Relaxed structures: WMoN2

A uniaxial stress strained WMoN2 along [0001]. Positive strain is tensile. The atoms and the rest of the lattice relaxed, so that the only stress is the imposed one.

WMoN2 (P-3m1), -1.5% uniaxial strain along [0001], relaxed in PBE (GPAW):
{"group": "P-3m1", "cell": {"a": 2.864, "c": 5.653}, "sites": [["Mo", "1b", 0, 0, 0.5], ["N", "2d", "1/3", "2/3", 0.7517], ["W", "1a", 0, 0, 0]]}

WMoN2 (P-3m1), +3% uniaxial strain along [0001], relaxed in PBE (GPAW):
{"group": "P-3m1", "cell": {"a": 2.832, "c": 5.911}, "sites": [["Mo", "1b", 0, 0, 0.5], ["N", "2d", "1/3", "2/3", 0.7518], ["W", "1a", 0, 0, 0]]}

WMoN2 (P-3m1), +3% uniaxial strain along [0001], other dimensions held, relaxed in PBE (GPAW):
{"group": "P-3m1", "cell": {"a": 2.852, "c": 5.911}, "sites": [["Mo", "1b", 0, 0, 0.5], ["N", "2d", "1/3", "2/3", 0.7521], ["W", "1a", 0, 0, 0]]}
